Relaxed structures: InBr

In a sheet of InBr, every Br atom was replaced by Cl or I. Each began in the structure of InBr, and the atoms and the in-plane lattice relaxed within its symmetry.

A sheet of InBr, relaxed in PBE (VASP):
4
Lattice="4.6735 0 0 0 4.6735 0 0 0 16.5146" pbc="T T F"
In 2.337 3.505 6.554
Br 0 1.168 6.934
Br 2.337 3.505 9.58
In 0 1.168 9.961

A sheet of InCl, relaxed in PBE (VASP):
4
Lattice="4.4621 0 0 0 4.4621 0 0 0 16.4023" pbc="T T F"
In 2.231 3.347 6.513
Cl 0 1.116 7.037
Cl 2.231 3.347 9.365
In 0 1.116 9.889

A sheet of InI, relaxed in PBE (VASP):
4
Lattice="4.954 0 0 0 4.954 0 0 0 16.8344" pbc="T T F"
In 2.477 3.715 6.697
I 0 1.238 6.894
I 2.477 3.715 9.94
In 0 1.238 10.138
